Relaxed structures: LiGaO2

Films of LiGaO2 were cut with (010) or (100) faces. Each has the bulk's composition, and bare surfaces. The in-plane lattice was held at the bulk's, and all atoms relaxed.

LiGaO2 (Pna21), relaxed in LDA (SIESTA):
{"group": "Pna2_1", "cell": {"a": 5.357, "b": 6.304, "c": 4.952}, "sites": [["Ga", "4a", 0.084, 0.1262, 0.0038], ["Li", "4a", 0.0822, 0.6244, 0.9996], ["O", "4a", 0.0719, 0.1159, 0.3783], ["O", "4a", 0.0877, 0.6344, 0.3915]]}

The (010) surface of LiGaO2 (Pna21), 9.6 Å film, relaxed in r2SCAN (VASP):
24
Lattice="5.0068 0 0 0 5.4139 0 0 0 21.1047" pbc="T T F"
O 3.106 5.031 6.488
Li 2.444 3.279 6.61
O 0.588 3.199 6.697
Ga 4.795 4.811 6.833
O 0.576 0.482 8.082
Li 2.51 0.48 8.067
Ga 0.001 2.231 8.162
O 3.156 2.345 8.23
O 0.651 3.078 9.689
Ga 2.513 3.172 9.766
O 3.064 4.94 9.826
Li 0.029 4.961 9.779
Ga 2.513 0.465 11.339
O 3.064 2.233 11.279
Li 0.029 2.254 11.326
O 0.651 0.372 11.416
Ga 0.001 4.938 12.942
O 3.156 5.052 12.874
O 0.576 3.189 13.022
Li 2.51 3.187 13.037
Ga 4.795 2.104 14.271
O 0.588 0.492 14.408
Li 2.444 0.573 14.495
O 3.106 2.324 14.617

The (010) surface of LiGaO2 (Pna21), 9.6 Å film, relaxed in PBEsol (VASP):
24
Lattice="5.0161 0 0 0 5.4012 0 0 0 21.1047" pbc="T T F"
O 3.113 5.029 6.474
Li 2.455 3.279 6.608
O 0.591 3.195 6.691
Ga 4.793 4.798 6.839
O 0.574 0.481 8.081
Li 2.507 0.47 8.065
Ga 0.001 2.229 8.156
O 3.164 2.341 8.225
O 0.657 3.068 9.684
Ga 2.52 3.157 9.763
Li 0.033 4.946 9.787
O 3.07 4.925 9.826
Ga 2.52 0.456 11.341
Li 0.033 2.245 11.317
O 3.07 2.224 11.279
O 0.657 0.367 11.421
Ga 0.001 4.93 12.948
O 3.164 5.042 12.88
O 0.574 3.182 13.024
Li 2.507 3.171 13.04
Ga 4.793 2.098 14.266
O 0.591 0.495 14.414
Li 2.455 0.578 14.497
O 3.113 2.329 14.63

The (010) surface of LiGaO2 (Pna21), 9.6 Å film, relaxed in LDA (SIESTA):
24
Lattice="4.9501 0 0 0 5.3568 0 0 0 21.1047" pbc="T T F"
O 3.058 4.99 6.525
Li 2.437 3.226 6.632
O 0.577 3.142 6.706
Ga 4.743 4.758 6.872
O 0.582 0.463 8.136
Li 2.483 0.465 8.102
Ga 0.002 2.204 8.189
O 3.102 2.312 8.245
O 0.628 3.066 9.708
Ga 2.487 3.153 9.775
Li 0.031 4.913 9.794
O 3.04 4.914 9.813
Ga 2.487 0.475 11.329
Li 0.031 2.234 11.31
O 3.04 2.236 11.292
O 0.628 0.388 11.397
Ga 0.002 4.883 12.916
O 3.102 4.991 12.859
O 0.582 3.141 12.969
Li 2.483 3.144 13.003
Ga 4.743 2.08 14.233
O 0.577 0.463 14.399
Li 2.437 0.548 14.472
O 3.058 2.312 14.58

The (100) surface of LiGaO2 (Pna21), 8.1 Å film, relaxed in r2SCAN (VASP):
24
Lattice="6.3563 0 0 0 5.0068 0 0 0 19.3816" pbc="T T F"
O 3.937 0.608 6.542
O 0.693 0.615 6.632
Li 3.901 2.42 6.623
Ga 0.746 2.36 6.927
Li 2.4 0.004 7.296
Ga 5.406 0.026 7.323
O 5.556 3.153 7.327
O 2.285 3.072 7.523
O 5.513 0.521 9.177
O 2.429 0.653 9.308
Ga 2.384 2.507 9.331
Li 5.542 2.488 9.339
Li 0.814 4.992 10.043
Ga 3.973 0.003 10.051
O 3.927 3.157 10.074
O 0.843 3.024 10.205
O 4.071 0.569 11.858
O 0.8 0.65 12.054
Ga 0.95 2.529 12.059
Li 3.956 2.507 12.086
Ga 5.61 4.864 12.455
O 5.663 3.118 12.75
O 2.419 3.111 12.839
Li 2.456 4.923 12.759

The (100) surface of LiGaO2 (Pna21), 8.1 Å film, relaxed in LDA (SIESTA):
24
Lattice="6.3051 0 0 0 4.9501 0 0 0 19.3816" pbc="T T F"
O 0.686 0.588 6.647
O 3.882 0.581 6.563
Li 3.864 2.395 6.626
Ga 0.738 2.329 6.956
Li 2.365 0.008 7.355
Ga 5.349 0.027 7.352
O 5.491 3.098 7.379
O 2.278 3.049 7.532
O 5.482 0.536 9.193
O 2.397 0.638 9.295
Ga 2.364 2.489 9.334
Li 5.502 2.48 9.325
Ga 3.941 0.014 10.048
Li 0.803 0.005 10.057
O 3.908 3.113 10.086
O 0.823 3.011 10.189
O 4.027 0.574 11.85
O 0.814 0.623 12.002
Ga 0.957 2.502 12.029
Li 3.941 2.483 12.027
Ga 5.568 4.804 12.425
O 5.619 3.063 12.734
O 2.423 3.056 12.819
Li 2.441 4.87 12.755
